Trigonal SnSc2ZrO6 from first principles

SnSc2ZrO6 was derived from CaBi2ZrO6 (R3) by replacing Ca by Sn, then replacing Bi by Sc.

VASP relaxed the cell in r2SCAN, with PBE PAW potentials (O, Sc_sv, Zr_sv, Sn_d), a 520 eV cutoff, Gaussian smearing of 0.02 eV. A copy was also relaxed with the hybrid HSE06 (VASP) and PBEsol (VASP).

Computing times, on virtual CPUs of a shared Intel Xeon server
Method | k-points | One run
r2SCAN (VASP) | 6×6×6 | not given
r2SCAN (GPAW) | 6×6×6 | 11 min on 8 CPUs
PBEsol (VASP) | 6×6×6 | not given
SCAN (VASP) | 6×6×6 | not given
HSE06 (VASP) | 3×3×3 | not given
HSE12 (VASP) | 3×3×3 | not given
One run is the wall time to compute the 10-atom cell from scratch, at fixed geometry with those k-points, plus any analysis of its bands, orbitals and charges, which differs between methods. Semilocal runs correct the energies, forces and stresses of HSE06 (VASP) for a coarse k-mesh, and a single run's time leaves them out.

The HSE06 k-mesh is coarse, which can put its gap about 0.05 eV off.

The crystal is trigonal (R3). Its primitive cell in extended XYZ format, in Å:
10
Lattice="4.8423 1.6049 2.7798 4.8423 -3.2098 0 4.8423 1.6049 -2.7798" pbc="T T T"
O 7.997 -1.639 1.013
O 7.997 1.696 0.913
O 7.997 -0.058 -1.926
O 5.668 -1.13 -1.044
O 5.668 -0.339 1.501
O 5.668 1.469 -0.457
Sn 0.258 0 0
Zr 7.193 0 0
Sc 11.49 0 0
Sc 4.13 0 0

Zr has 6 O at 2.09 to 2.17 Å; Sc has 6 O at 2.05 to 2.22 Å; Sn has 6 O at 2.40 to 2.63 Å.

At 0 K, the machine-learned potential MACE-MPA-0 finds no imaginary vibration in a supercell of 80 atoms.

Property | Method and value
Band gap (eV) | r2SCAN gives 2.89, HSE06 gives 3.54, PBEsol gives 2.54
Formation energy (eV/atom) | r2SCAN gives −3.198, HSE06 gives −3.073, PBEsol gives −3.036
Volume per atom (Å³) | r2SCAN gives 12.96, HSE06 gives 12.91, PBEsol gives 12.74
Harmonic-mean electron mass (m_e) | r2SCAN gives 1.538, HSE06 gives 1.238, PBEsol gives 1.485
Harmonic-mean hole mass (m_e) | r2SCAN gives 2.67, HSE06 gives 2.24, PBEsol gives 2.55

In r2SCAN the gap is nearly direct; the valence edge is mainly O p and Sn s; the conduction edge is mainly Sn p and Sc d.